Relaxed structures from a DFT study of Al on Ga's site in Ga2O3 (R-3c)

They can include metastable forms and reference structures, such as a clean host or a free molecule. Learned potentials proposed many of the starting structures, and made any amorphous part.

A periodic cell (AlGa31O48), relaxed in r2SCAN:
80
Lattice="-4.9855 -8.6352 0 -9.971 0 0 -4.9855 -2.8784 -8.9624" pbc="T T T"
Ga -9.962 -8.657 -8.654
Ga -14.953 -8.636 -8.668
Ga -12.484 -4.314 -8.653
Ga -7.46 -4.301 -8.652
O -13.963 -10.079 -7.845
O -9.029 -10.139 -7.828
O -16.698 -8.771 -7.845
O -11.706 -8.761 -7.844
O -14.201 -7.055 -7.845
O -9.217 -7.074 -7.839
O -11.486 -5.75 -7.84
O -6.497 -5.761 -7.845
O -14.233 -4.38 -7.828
O -9.203 -4.447 -7.84
O -6.644 -2.752 -7.828
O -11.702 -2.749 -7.844
Ga -12.464 -7.195 -7.019
Ga -7.476 -7.2 -7.018
Ga -9.966 -2.879 -7.018
Al -4.981 -2.879 -6.977
Ga -17.459 -10.087 -6.432
Ga -12.445 -10.081 -6.433
Ga -9.969 -5.758 -6.426
Ga -14.958 -5.742 -6.432
O -15.716 -10.208 -5.605
O -10.691 -10.224 -5.641
O -13.214 -8.514 -5.605
O -8.232 -8.514 -5.605
O -15.932 -7.191 -5.605
O -10.95 -7.199 -5.602
O -13.222 -5.888 -5.605
O -8.23 -5.889 -5.602
O -10.726 -4.19 -5.602
O -5.743 -4.154 -5.64
O -13.473 -2.9 -5.641
O -8.452 -2.877 -5.605
Ga -14.955 -8.637 -4.784
Ga -9.969 -8.645 -4.785
Ga -12.468 -4.315 -4.785
Ga -7.47 -4.316 -4.785
Ga -12.46 -7.198 -4.185
Ga -7.475 -7.196 -4.185
Ga -9.97 -2.88 -4.185
Ga -4.984 -2.88 -4.182
O -11.477 -8.644 -3.371
O -6.496 -8.637 -3.364
O -14.197 -7.325 -3.363
O -9.212 -7.328 -3.362
O -11.708 -5.626 -3.362
O -6.716 -5.621 -3.37
O -8.986 -4.317 -3.362
O -4.006 -4.321 -3.365
O -11.713 -3.008 -3.371
O -6.72 -3.005 -3.364
O -9.212 -1.31 -3.363
O -4.224 -1.311 -3.365
Ga -9.969 -5.758 -2.538
Ga -4.985 -5.758 -2.533
Ga -7.475 -1.439 -2.532
Ga -2.49 -1.442 -2.531
Ga -14.954 -8.637 -1.947
Ga -9.969 -8.637 -1.943
Ga -12.462 -4.32 -1.943
Ga -7.476 -4.319 -1.942
O -13.216 -8.767 -1.127
O -8.228 -8.767 -1.113
O -10.728 -7.069 -1.121
O -5.741 -7.068 -1.127
O -13.444 -5.762 -1.112
O -8.454 -5.761 -1.12
O -5.739 -4.453 -1.117
O -10.723 -4.447 -1.121
O -3.245 -2.752 -1.117
O -8.236 -2.749 -1.112
O -10.95 -1.442 -1.127
O -5.966 -1.439 -1.117
Ga -12.467 -7.204 -0.291
Ga -7.467 -7.2 -0.291
Ga -9.973 -2.872 -0.291
Ga -4.984 -2.879 -0.296

A periodic cell (AlGa31O48, charge +2), relaxed in r2SCAN:
80
Lattice="-4.9855 -8.6352 0 -9.971 0 0 -4.9855 -2.8784 -8.9624" pbc="T T T"
Ga -14.941 -8.631 -8.668
Ga -9.979 -8.624 -8.664
Ga -12.336 -4.266 -8.695
Ga -7.465 -4.291 -8.672
O -16.698 -8.705 -7.899
O -9.194 -7.055 -7.856
O -9.19 -4.446 -7.852
O -11.62 -2.669 -7.929
O -13.963 -10.059 -7.846
O -9.054 -10.082 -7.804
O -11.717 -8.747 -7.83
O -14.216 -6.965 -7.84
O -11.474 -5.736 -7.837
O -6.397 -5.673 -7.821
O -6.692 -2.729 -7.842
O -13.824 -4.006 -7.255
Ga -12.47 -7.173 -7.017
Ga -7.463 -7.157 -7.024
Ga -9.943 -2.884 -7.02
Al -5.153 -2.684 -6.943
Ga -17.399 -10.007 -6.579
Ga -12.509 -10.042 -6.422
Ga -9.966 -5.777 -6.437
Ga -14.99 -5.76 -6.312
O -13.363 -3.21 -6.037
O -15.749 -10.218 -5.624
O -10.711 -10.23 -5.589
O -8.227 -8.552 -5.625
O -13.252 -8.511 -5.596
O -15.958 -7.214 -5.59
O -10.956 -7.211 -5.603
O -13.238 -5.936 -5.575
O -8.227 -5.907 -5.614
O -10.718 -4.211 -5.612
O -5.764 -4.111 -5.605
O -8.465 -2.871 -5.602
Ga -14.982 -8.662 -4.759
Ga -9.954 -8.638 -4.791
Ga -7.525 -4.333 -4.771
Ga -12.407 -4.438 -4.738
Ga -12.479 -7.252 -4.18
Ga -7.476 -7.215 -4.179
Ga -9.988 -2.889 -4.2
Ga -5.127 -2.916 -4.061
O -11.48 -8.667 -3.362
O -9.21 -7.358 -3.374
O -11.73 -5.67 -3.352
O -6.74 -5.619 -3.374
O -4.027 -4.323 -3.415
O -11.752 -3.027 -3.421
O -4.217 -1.378 -3.434
O -6.509 -8.657 -3.35
O -14.214 -7.344 -3.345
O -9.02 -4.322 -3.344
O -6.821 -3.011 -3.313
O -9.247 -1.326 -3.349
Ga -9.976 -5.789 -2.553
Ga -5.017 -5.777 -2.534
Ga -2.505 -1.458 -2.549
Ga -7.522 -1.415 -2.522
Ga -9.963 -8.642 -1.956
Ga -12.498 -4.338 -1.962
Ga -14.978 -8.628 -1.94
Ga -7.5 -4.304 -1.913
O -10.709 -7.069 -1.152
O -10.765 -4.493 -1.155
O -5.943 -1.46 -1.154
O -13.236 -8.775 -1.082
O -8.223 -8.777 -1.134
O -5.758 -7.063 -1.117
O -13.474 -5.762 -1.133
O -8.474 -5.737 -1.107
O -5.745 -4.436 -1.132
O -3.221 -2.758 -1.132
O -10.915 -1.446 -1.076
O -8.266 -2.703 -1.02
Ga -12.449 -7.175 -0.371
Ga -10.037 -2.983 -0.389
Ga -7.486 -7.183 -0.306
Ga -4.955 -2.887 -0.299

A periodic cell (AlGa75O114), relaxed in r2SCAN:
190
Lattice="7.4783 10.0743 4.4812 12.4638 -1.4392 -4.4812 -4.9855 11.5135 -4.4812" pbc="T T T"
O 8.206 8.57 -7.824
O 5.811 10.197 -7.825
O 8.418 11.457 -7.825
Al 7.479 10.075 -6.968
Ga 7.476 7.213 -6.432
Ga 5.003 11.506 -6.432
Ga 9.957 11.502 -6.432
O 9.214 4.447 -5.602
O 6.502 5.764 -5.601
O 11.484 5.755 -5.6
O 4.233 7.069 -5.603
O 9.21 7.068 -5.604
O 1.736 8.764 -5.601
O 6.721 8.797 -5.634
O 11.704 8.765 -5.603
O 4.009 10.077 -5.603
O 8.962 10.056 -5.634
O 1.738 11.384 -5.602
O 6.752 11.368 -5.634
O 11.7 11.383 -5.602
O 4.234 13.074 -5.602
O 9.216 13.077 -5.604
O 6.499 14.387 -5.602
O 11.483 14.39 -5.602
O 9.216 15.702 -5.601
Ga 7.478 4.317 -4.778
Ga 12.461 4.308 -4.776
Ga -0.005 8.643 -4.776
Ga 4.991 8.639 -4.784
Ga 9.966 8.637 -4.784
Ga 7.48 12.946 -4.785
Ga 2.494 12.953 -4.778
Ga 12.465 12.952 -4.778
Ga 9.982 17.271 -4.776
Ga 12.468 1.417 -4.177
Ga 4.986 5.76 -4.188
Ga 9.972 5.755 -4.187
Ga -2.515 10.083 -4.177
Ga 2.49 10.075 -4.187
Ga 7.478 10.075 -4.185
Ga 12.461 10.074 -4.188
Ga 4.987 14.39 -4.188
Ga 9.972 14.394 -4.187
Ga 12.481 18.724 -4.177
O 8.473 -0.01 -3.363
O 10.727 1.31 -3.36
O 8.234 3.005 -3.36
O 13.219 2.996 -3.358
O 5.965 4.319 -3.362
O 10.951 4.317 -3.359
O 3.25 5.631 -3.359
O 8.236 5.627 -3.361
O 13.219 5.624 -3.361
O 0.754 7.329 -3.361
O 5.748 7.332 -3.37
O 10.726 7.326 -3.362
O -1.522 8.642 -3.359
O 3.474 8.636 -3.363
O 8.456 8.636 -3.367
O 13.442 8.635 -3.36
O 0.756 9.947 -3.358
O 5.743 9.948 -3.366
O 10.719 9.948 -3.37
O -1.737 11.644 -3.36
O 3.248 11.643 -3.361
O 8.236 11.641 -3.367
O 13.22 11.641 -3.362
O 5.969 12.944 -3.37
O 0.979 12.955 -3.361
O 10.952 12.954 -3.362
O -1.752 14.256 -3.363
O 3.251 14.264 -3.362
O 8.235 14.262 -3.362
O 13.223 14.264 -3.36
O 5.744 15.959 -3.36
O 10.729 15.96 -3.359
O 15.715 15.978 -3.363
O 8.463 17.271 -3.362
O 13.445 17.27 -3.361
O 10.738 18.586 -3.358
Ga 4.986 2.878 -2.534
Ga 9.971 2.877 -2.536
Ga 14.957 2.878 -2.534
Ga -2.493 7.197 -2.534
Ga 2.491 7.198 -2.534
Ga 7.481 7.194 -2.535
Ga 12.464 7.194 -2.534
Ga -0.001 11.515 -2.536
Ga 4.982 11.513 -2.535
Ga 9.972 11.517 -2.535
Ga 14.957 11.514 -2.534
Ga 2.493 15.832 -2.534
Ga 7.481 15.833 -2.534
Ga 12.466 15.832 -2.536
Ga 9.972 20.15 -2.534
Ga 4.985 -0.001 -1.943
Ga 2.492 4.315 -1.944
Ga 7.478 4.316 -1.948
Ga 12.464 4.315 -1.946
Ga -0.002 8.636 -1.945
Ga 4.985 8.633 -1.948
Ga 9.973 8.634 -1.948
Ga 14.959 8.634 -1.944
Ga 2.492 12.953 -1.948
Ga 7.477 12.954 -1.948
Ga 12.465 12.952 -1.948
Ga 17.45 12.951 -1.943
Ga 0 17.271 -1.943
Ga 4.985 17.271 -1.944
Ga 9.973 17.271 -1.945
O 4.226 1.567 -1.12
O 1.513 2.871 -1.112
O 6.497 2.878 -1.119
O -0.757 4.183 -1.119
O 4.227 4.187 -1.119
O 9.215 4.187 -1.121
O 1.734 5.884 -1.119
O 6.721 5.884 -1.122
O 11.708 5.884 -1.119
O 16.698 5.887 -1.119
O 4.005 7.195 -1.12
O 8.992 7.195 -1.121
O 13.979 7.194 -1.118
O 1.735 8.506 -1.119
O 6.723 8.506 -1.125
O 11.709 8.506 -1.121
O 16.699 8.509 -1.113
O 4.229 10.202 -1.122
O 9.214 10.203 -1.125
O 14.202 10.201 -1.119
O 1.512 11.514 -1.12
O 6.498 11.512 -1.124
O 11.485 11.512 -1.121
O 16.471 11.51 -1.12
O 4.23 12.825 -1.122
O 9.214 12.825 -1.122
O 14.201 12.822 -1.119
O 1.738 14.521 -1.12
O 6.722 14.521 -1.121
O 11.709 14.521 -1.121
O 4.006 15.833 -1.118
O 8.992 15.831 -1.118
O 1.738 17.144 -1.12
O 6.722 17.144 -1.119
O 4.223 18.841 -1.113
O 6.494 20.152 -1.118
Ga 2.487 1.428 -0.291
Ga 4.985 5.755 -0.294
Ga 9.972 5.756 -0.292
Ga 2.493 10.074 -0.292
Ga 7.479 10.074 -0.295
Ga 12.467 10.074 -0.294
Ga 17.463 10.074 -0.291
Ga 4.985 14.394 -0.294
Ga 9.972 14.392 -0.292
Ga 2.486 18.721 -0.291
Ga 4.977 2.876 0.296
Ga 2.491 7.195 0.297
Ga 7.477 7.195 0.294
Ga 12.465 7.195 0.296
Ga 4.985 11.516 0.295
Ga 9.972 11.513 0.294
Ga 14.964 11.508 0.296
Ga 2.494 15.84 0.296
Ga 7.478 15.833 0.296
O 5.739 4.443 1.122
O 3.472 5.757 1.121
O 8.459 5.758 1.121
O 5.741 7.066 1.118
O 10.727 7.069 1.124
O 3.251 8.764 1.124
O 8.236 8.763 1.117
O 13.221 8.764 1.121
O 5.964 10.074 1.116
O 10.954 10.074 1.118
O 3.25 11.384 1.122
O 8.235 11.387 1.117
O 13.225 11.385 1.122
O 5.741 13.084 1.118
O 10.727 13.082 1.122
O 3.471 14.397 1.121
O 8.458 14.391 1.123
O 5.742 15.704 1.122
Ga 4.989 8.634 1.95
Ga 9.971 8.639 1.95
Ga 7.476 12.951 1.95
Ga 7.478 10.074 2.532
O 6.5 8.637 3.355
O 9.213 9.945 3.354
O 6.723 11.64 3.354

A periodic cell (AlGa75O114, charge +2), relaxed in r2SCAN:
190
Lattice="7.4783 10.0743 4.4812 12.4638 -1.4392 -4.4812 -4.9855 11.5135 -4.4812" pbc="T T T"
O 5.784 10.216 -7.836
O 8.395 11.514 -7.802
O 8.608 8.956 -7.259
Al 7.32 10.277 -6.936
Ga 10.027 11.587 -6.588
Ga 4.932 11.549 -6.427
Ga 7.446 7.197 -6.318
O 9.073 9.748 -6.038
O 9.2 4.449 -5.61
O 6.485 5.751 -5.589
O 11.476 5.767 -5.601
O 9.199 7.03 -5.571
O 4.244 7.071 -5.625
O 1.755 8.766 -5.614
O 6.71 8.846 -5.602
O 11.714 8.757 -5.61
O 4.008 10.089 -5.605
O 1.745 11.391 -5.611
O 6.743 11.368 -5.592
O 11.674 11.383 -5.628
O 9.222 13.041 -5.625
O 4.227 13.098 -5.589
O 6.503 14.39 -5.598
O 11.474 14.382 -5.621
O 9.219 15.695 -5.601
Ga 7.471 4.3 -4.769
Ga 12.464 4.325 -4.783
Ga 0.031 8.63 -4.785
Ga 4.948 8.635 -4.775
Ga 2.487 12.963 -4.771
Ga 7.496 12.961 -4.779
Ga 12.461 12.95 -4.789
Ga 9.987 17.275 -4.785
Ga 10.036 8.523 -4.721
Ga 12.461 1.455 -4.193
Ga 9.963 5.712 -4.174
Ga 4.974 5.755 -4.183
Ga -2.363 10.132 -4.23
Ga 2.493 10.088 -4.19
Ga 12.46 10.077 -4.199
Ga 4.998 14.399 -4.179
Ga 9.986 14.396 -4.196
Ga 12.48 18.735 -4.187
Ga 7.358 10.041 -4.064
O -1.646 11.724 -3.452
O 8.466 -0.005 -3.369
O 8.234 3.006 -3.362
O 13.216 3.018 -3.365
O 5.967 4.323 -3.367
O 10.955 4.307 -3.357
O 3.24 5.638 -3.373
O 8.227 5.623 -3.356
O 13.216 5.63 -3.359
O 0.75 7.332 -3.365
O 5.742 7.339 -3.376
O 3.462 8.636 -3.368
O 8.45 8.637 -3.408
O 13.434 8.641 -3.361
O -1.513 8.662 -3.358
O 10.688 9.936 -3.427
O 0.759 9.951 -3.372
O 8.255 11.585 -3.437
O 13.207 11.65 -3.377
O 3.238 11.656 -3.357
O 5.98 12.942 -3.363
O 0.986 12.98 -3.368
O 10.953 12.953 -3.375
O 8.247 14.244 -3.369
O -1.75 14.309 -3.428
O 3.262 14.272 -3.356
O 13.225 14.287 -3.365
O 5.744 15.967 -3.353
O 10.754 15.97 -3.378
O 15.707 16.069 -3.36
O 8.472 17.266 -3.365
O 10.748 18.585 -3.367
O 10.725 1.309 -3.347
O 10.718 7.296 -3.335
O 5.666 9.957 -3.329
O 13.547 17.349 -3.339
Ga 4.983 2.886 -2.565
Ga 9.969 11.511 -2.553
Ga 9.968 2.885 -2.531
Ga 14.945 2.907 -2.548
Ga -2.491 7.214 -2.533
Ga 2.487 7.2 -2.539
Ga 7.469 7.186 -2.529
Ga 12.474 7.196 -2.523
Ga 0.035 11.526 -2.541
Ga 4.956 11.546 -2.506
Ga 14.946 11.52 -2.54
Ga 2.489 15.826 -2.547
Ga 7.484 15.829 -2.539
Ga 12.48 15.849 -2.54
Ga 9.969 20.144 -2.546
Ga 5.006 0.011 -1.974
Ga 2.493 4.332 -1.962
Ga 0.012 8.635 -1.953
Ga 12.454 12.961 -1.954
Ga -0.028 17.262 -1.979
Ga 9.977 17.266 -1.96
Ga 7.48 4.319 -1.944
Ga 12.461 4.323 -1.943
Ga 4.966 8.642 -1.929
Ga 9.969 8.636 -1.925
Ga 14.963 8.639 -1.944
Ga 2.491 12.969 -1.944
Ga 7.464 12.966 -1.944
Ga 17.447 12.961 -1.945
Ga 4.989 17.288 -1.932
O 4.245 1.587 -1.167
O 6.521 20.145 -1.15
O 1.504 2.889 -1.134
O 6.502 2.882 -1.131
O -0.759 4.193 -1.122
O 4.23 4.199 -1.145
O 9.217 4.194 -1.115
O 1.733 5.894 -1.128
O 6.722 5.893 -1.119
O 11.71 5.891 -1.108
O 16.726 5.889 -1.112
O 4.001 7.202 -1.122
O 8.985 7.2 -1.12
O 13.985 7.199 -1.119
O 1.74 8.514 -1.121
O 6.722 8.517 -1.133
O 11.706 8.509 -1.126
O 16.718 8.507 -1.117
O 4.222 10.216 -1.102
O 9.205 10.201 -1.139
O 14.206 10.205 -1.127
O 1.504 11.527 -1.123
O 6.501 11.517 -1.126
O 11.474 11.504 -1.148
O 16.466 11.522 -1.123
O 4.225 12.838 -1.113
O 9.204 12.815 -1.148
O 14.19 12.822 -1.13
O 1.735 14.525 -1.12
O 6.715 14.534 -1.125
O 11.703 14.528 -1.13
O 8.989 15.834 -1.133
O 3.992 15.863 -1.098
O 1.698 17.096 -1.137
O 6.722 17.153 -1.118
O 4.212 18.886 -1.039
Ga 2.511 1.471 -0.379
Ga 2.443 18.612 -0.39
Ga 4.981 5.762 -0.312
Ga 9.972 5.758 -0.286
Ga 2.484 10.085 -0.288
Ga 7.475 10.081 -0.291
Ga 12.469 10.077 -0.311
Ga 17.454 10.095 -0.306
Ga 4.983 14.408 -0.292
Ga 9.964 14.391 -0.312
Ga 4.999 2.895 0.26
Ga 2.483 7.209 0.288
Ga 7.475 7.201 0.291
Ga 12.469 7.19 0.301
Ga 4.98 11.519 0.309
Ga 9.971 11.518 0.276
Ga 14.96 11.512 0.286
Ga 2.498 15.835 0.311
Ga 7.474 15.836 0.294
O 5.74 4.458 1.101
O 3.471 5.773 1.111
O 8.458 5.778 1.149
O 5.746 7.081 1.128
O 10.72 7.072 1.136
O 3.242 8.77 1.127
O 8.235 8.767 1.128
O 13.222 8.766 1.108
O 5.969 10.074 1.132
O 10.948 10.083 1.111
O 3.243 11.391 1.126
O 8.239 11.385 1.12
O 13.221 11.387 1.098
O 5.737 13.092 1.118
O 10.719 13.089 1.098
O 3.47 14.406 1.126
O 8.456 14.395 1.107
O 5.734 15.718 1.12
Ga 4.977 8.64 1.942
Ga 9.973 8.653 1.925
Ga 7.473 12.962 1.935
Ga 7.48 10.086 2.53
O 6.558 8.645 3.42
O 9.211 9.945 3.396
O 6.725 11.65 3.359

A periodic cell (AlGa31O48, charge +2), relaxed in HSE06:
80
Lattice="-4.9855 -8.6352 0 -9.971 0 0 -4.9855 -2.8784 -8.9624" pbc="T T T"
Ga -14.935 -8.629 -8.668
Ga -9.978 -8.623 -8.657
Ga -12.325 -4.262 -8.699
Ga -7.456 -4.287 -8.672
O -16.691 -8.699 -7.894
O -9.194 -7.048 -7.857
O -9.183 -4.44 -7.856
O -11.619 -2.665 -7.934
O -13.962 -10.057 -7.848
O -9.049 -10.061 -7.8
O -11.717 -8.744 -7.829
O -14.214 -6.97 -7.841
O -11.471 -5.73 -7.837
O -6.396 -5.674 -7.82
O -6.692 -2.726 -7.839
O -13.819 -3.979 -7.233
Ga -12.468 -7.169 -7.027
Ga -7.467 -7.148 -7.025
Ga -9.942 -2.884 -7.026
Al -5.149 -2.672 -6.933
Ga -17.391 -9.994 -6.59
Ga -12.518 -10.04 -6.421
Ga -9.97 -5.775 -6.435
Ga -14.996 -5.764 -6.304
O -13.366 -3.217 -6.053
O -15.747 -10.217 -5.63
O -10.721 -10.23 -5.587
O -8.227 -8.551 -5.624
O -13.257 -8.516 -5.593
O -15.96 -7.213 -5.585
O -10.955 -7.214 -5.607
O -13.24 -5.94 -5.58
O -8.23 -5.905 -5.616
O -10.717 -4.215 -5.612
O -5.769 -4.123 -5.585
O -8.471 -2.873 -5.601
Ga -14.987 -8.67 -4.759
Ga -9.954 -8.642 -4.796
Ga -7.529 -4.336 -4.771
Ga -12.402 -4.447 -4.741
Ga -12.484 -7.261 -4.183
Ga -7.476 -7.217 -4.175
Ga -9.991 -2.893 -4.2
Ga -5.127 -2.929 -4.05
O -11.486 -8.666 -3.359
O -6.514 -8.664 -3.351
O -9.211 -7.361 -3.375
O -11.73 -5.672 -3.361
O -6.741 -5.626 -3.37
O -4.026 -4.329 -3.41
O -11.751 -3.028 -3.426
O -4.227 -1.385 -3.435
O -14.216 -7.35 -3.342
O -9.018 -4.326 -3.348
O -6.817 -3.009 -3.3
O -9.25 -1.331 -3.349
Ga -9.976 -5.788 -2.561
Ga -2.518 -1.462 -2.561
Ga -5.017 -5.783 -2.536
Ga -7.527 -1.411 -2.527
Ga -9.965 -8.638 -1.951
Ga -12.5 -4.337 -1.962
Ga -14.983 -8.634 -1.934
Ga -7.494 -4.302 -1.906
O -10.712 -7.065 -1.158
O -10.765 -4.489 -1.16
O -13.234 -8.775 -1.081
O -8.224 -8.774 -1.137
O -5.757 -7.066 -1.117
O -13.467 -5.762 -1.135
O -8.472 -5.736 -1.105
O -5.742 -4.437 -1.127
O -3.221 -2.759 -1.14
O -5.94 -1.455 -1.143
O -10.913 -1.449 -1.072
O -8.268 -2.703 -1.018
Ga -12.448 -7.174 -0.385
Ga -10.035 -2.985 -0.391
Ga -7.482 -7.184 -0.307
Ga -4.946 -2.887 -0.299

A periodic cell (AlGa31O48), relaxed in HSE06:
80
Lattice="-4.9855 -8.6352 0 -9.971 0 0 -4.9855 -2.8784 -8.9624" pbc="T T T"
Ga -9.965 -8.656 -8.655
Ga -14.954 -8.636 -8.671
Ga -12.481 -4.312 -8.655
Ga -7.461 -4.305 -8.654
O -13.965 -10.079 -7.846
O -9.026 -10.127 -7.827
O -16.697 -8.769 -7.846
O -11.706 -8.761 -7.844
O -14.2 -7.057 -7.846
O -9.216 -7.076 -7.84
O -11.487 -5.751 -7.841
O -6.497 -5.761 -7.845
O -14.224 -4.388 -7.826
O -9.202 -4.444 -7.84
O -6.657 -2.755 -7.826
O -11.702 -2.749 -7.844
Ga -12.463 -7.196 -7.018
Ga -7.476 -7.199 -7.018
Ga -9.967 -2.879 -7.018
Al -4.983 -2.879 -6.968
Ga -17.459 -10.087 -6.432
Ga -12.446 -10.081 -6.432
Ga -9.968 -5.759 -6.427
Ga -14.957 -5.742 -6.432
O -15.716 -10.206 -5.606
O -10.698 -10.221 -5.632
O -13.216 -8.515 -5.606
O -8.233 -8.515 -5.607
O -15.931 -7.193 -5.605
O -10.948 -7.2 -5.602
O -13.221 -5.886 -5.607
O -8.231 -5.887 -5.603
O -10.728 -4.192 -5.603
O -5.742 -4.161 -5.632
O -13.467 -2.897 -5.632
O -8.452 -2.877 -5.606
Ga -14.954 -8.637 -4.783
Ga -9.967 -8.643 -4.783
Ga -12.467 -4.317 -4.783
Ga -7.472 -4.315 -4.783
Ga -12.461 -7.199 -4.187
Ga -7.475 -7.196 -4.186
Ga -9.97 -2.879 -4.187
Ga -4.983 -2.879 -4.181
O -11.477 -8.642 -3.371
O -6.497 -8.636 -3.363
O -14.195 -7.323 -3.363
O -9.209 -7.325 -3.361
O -11.708 -5.63 -3.36
O -6.717 -5.621 -3.371
O -8.989 -4.316 -3.361
O -4.008 -4.321 -3.366
O -11.711 -3.008 -3.371
O -6.718 -3.002 -3.364
O -9.212 -1.312 -3.363
O -4.223 -1.313 -3.365
Ga -9.969 -5.758 -2.538
Ga -4.986 -5.759 -2.532
Ga -7.475 -1.437 -2.532
Ga -2.488 -1.443 -2.532
Ga -14.954 -8.637 -1.946
Ga -9.965 -8.637 -1.943
Ga -12.463 -4.322 -1.943
Ga -7.478 -4.316 -1.943
O -13.215 -8.766 -1.128
O -8.225 -8.766 -1.112
O -10.727 -7.072 -1.122
O -5.743 -7.07 -1.128
O -13.443 -5.765 -1.111
O -8.455 -5.758 -1.121
O -10.726 -4.449 -1.122
O -5.742 -4.449 -1.121
O -3.247 -2.756 -1.122
O -8.238 -2.748 -1.111
O -10.949 -1.443 -1.127
O -5.961 -1.44 -1.121
Ga -12.464 -7.206 -0.292
Ga -7.468 -7.196 -0.293
Ga -9.975 -2.874 -0.292
Ga -4.983 -2.88 -0.296

A periodic cell (AlGa31O48, charge +1, net moment 1 μB), relaxed in HSE06:
80
Lattice="-4.9855 -8.6352 0 -9.971 0 0 -4.9855 -2.8784 -8.9624" pbc="T T T"
Ga -14.928 -8.615 -8.668
Ga -10.02 -8.581 -8.725
Ga -7.466 -4.313 -8.659
Ga -12.498 -4.303 -8.643
O -13.974 -10.079 -7.853
O -16.711 -8.801 -7.866
O -11.72 -8.754 -7.86
O -9.226 -7.073 -7.851
O -14.194 -7.048 -7.844
O -6.499 -5.771 -7.848
O -11.49 -5.74 -7.848
O -14.236 -4.393 -7.818
O -9.214 -4.442 -7.85
O -6.682 -2.775 -7.811
O -11.742 -2.711 -7.842
O -9.215 -10.112 -7.688
Ga -12.456 -7.188 -7.017
Ga -7.485 -7.214 -7.039
Ga -9.963 -2.883 -7.017
Al -5.061 -2.991 -6.903
Ga -12.464 -10.076 -6.451
Ga -17.404 -10.117 -6.381
Ga -14.958 -5.78 -6.429
Ga -9.968 -5.757 -6.431
O -10.68 -10.214 -5.672
O -8.236 -8.547 -5.65
O -15.682 -10.212 -5.593
O -13.209 -8.515 -5.608
O -15.937 -7.218 -5.614
O -10.945 -7.2 -5.607
O -13.22 -5.893 -5.602
O -8.228 -5.902 -5.613
O -10.725 -4.188 -5.611
O -5.74 -4.191 -5.606
O -13.472 -2.909 -5.626
O -8.445 -2.877 -5.602
Ga -14.936 -8.634 -4.77
Ga -9.956 -8.633 -4.79
Ga -12.455 -4.327 -4.78
Ga -7.481 -4.325 -4.785
Ga -12.451 -7.198 -4.191
Ga -7.459 -7.194 -4.197
Ga -9.956 -2.873 -4.179
Ga -4.958 -2.893 -4.147
O -11.474 -8.645 -3.371
O -6.487 -8.634 -3.37
O -14.187 -7.323 -3.358
O -9.193 -7.332 -3.388
O -6.715 -5.62 -3.377
O -8.977 -4.311 -3.363
O -3.988 -4.334 -3.352
O -11.7 -3.01 -3.373
O -6.704 -2.998 -3.376
O -4.21 -1.313 -3.376
O -11.7 -5.634 -3.349
O -9.198 -1.3 -3.341
Ga -9.946 -5.759 -2.555
Ga -4.989 -5.764 -2.558
Ga -7.46 -1.443 -2.536
Ga -2.467 -1.444 -2.534
Ga -9.935 -8.653 -1.973
Ga -14.95 -8.629 -1.94
Ga -12.458 -4.319 -1.938
Ga -7.479 -4.305 -1.948
O -10.656 -7.072 -1.153
O -8.216 -8.772 -1.121
O -13.237 -8.704 -1.052
O -5.741 -7.057 -1.119
O -13.439 -5.78 -1.079
O -8.443 -5.747 -1.126
O -10.721 -4.456 -1.118
O -5.735 -4.423 -1.148
O -3.249 -2.751 -1.127
O -8.235 -2.723 -1.117
O -10.944 -1.438 -1.126
O -5.974 -1.411 -1.124
Ga -12.337 -7.171 -0.382
Ga -7.479 -7.203 -0.301
Ga -9.979 -2.872 -0.299
Ga -4.989 -2.85 -0.303

A periodic cell (AlGa31O48, charge +2), relaxed in DD-RSH-CAM:
80
Lattice="-4.9855 -8.6352 0 -9.971 0 0 -4.9855 -2.8784 -8.9624" pbc="T T T"
Ga -14.935 -8.633 -8.675
Ga -9.979 -8.622 -8.662
Ga -12.32 -4.257 -8.7
Ga -7.454 -4.286 -8.677
O -13.961 -10.059 -7.85
O -16.689 -8.7 -7.892
O -9.195 -7.047 -7.857
O -9.182 -4.438 -7.857
O -11.62 -2.663 -7.93
O -9.048 -10.053 -7.794
O -11.718 -8.744 -7.829
O -14.213 -6.97 -7.843
O -11.469 -5.727 -7.838
O -6.395 -5.677 -7.824
O -6.688 -2.723 -7.833
O -13.821 -3.962 -7.224
Ga -12.467 -7.168 -7.022
Ga -7.47 -7.149 -7.017
Ga -9.941 -2.884 -7.021
Al -5.147 -2.664 -6.931
Ga -17.386 -9.989 -6.596
Ga -12.522 -10.039 -6.426
Ga -9.968 -5.774 -6.441
Ga -14.998 -5.766 -6.307
O -13.364 -3.211 -6.05
O -15.744 -10.215 -5.632
O -10.72 -10.232 -5.589
O -13.255 -8.515 -5.593
O -8.226 -8.549 -5.625
O -15.961 -7.213 -5.584
O -10.956 -7.214 -5.608
O -13.241 -5.941 -5.582
O -8.231 -5.905 -5.617
O -10.716 -4.216 -5.612
O -5.768 -4.125 -5.578
O -8.473 -2.873 -5.601
Ga -14.985 -8.669 -4.754
Ga -9.953 -8.642 -4.791
Ga -7.531 -4.337 -4.766
Ga -12.402 -4.45 -4.741
Ga -12.485 -7.262 -4.189
Ga -7.477 -7.217 -4.181
Ga -9.992 -2.893 -4.206
Ga -5.132 -2.932 -4.051
O -11.487 -8.668 -3.36
O -6.513 -8.664 -3.352
O -9.213 -7.362 -3.375
O -11.732 -5.671 -3.366
O -6.74 -5.627 -3.37
O -4.027 -4.33 -3.408
O -11.751 -3.032 -3.427
O -4.234 -1.385 -3.429
O -9.249 -1.33 -3.351
O -14.218 -7.352 -3.342
O -9.018 -4.326 -3.349
O -6.817 -3.01 -3.297
Ga -9.978 -5.788 -2.558
Ga -2.519 -1.464 -2.559
Ga -5.017 -5.785 -2.529
Ga -7.528 -1.412 -2.52
Ga -9.966 -8.638 -1.955
Ga -12.501 -4.338 -1.97
Ga -14.982 -8.638 -1.939
Ga -7.494 -4.305 -1.913
O -10.713 -7.064 -1.16
O -10.767 -4.494 -1.162
O -13.229 -8.774 -1.083
O -8.223 -8.775 -1.136
O -5.756 -7.067 -1.117
O -13.466 -5.763 -1.135
O -8.473 -5.738 -1.107
O -5.742 -4.439 -1.126
O -3.22 -2.76 -1.141
O -10.917 -1.454 -1.077
O -5.942 -1.452 -1.138
O -8.268 -2.703 -1.018
Ga -12.448 -7.174 -0.38
Ga -10.038 -2.992 -0.394
Ga -7.48 -7.183 -0.301
Ga -4.945 -2.886 -0.295
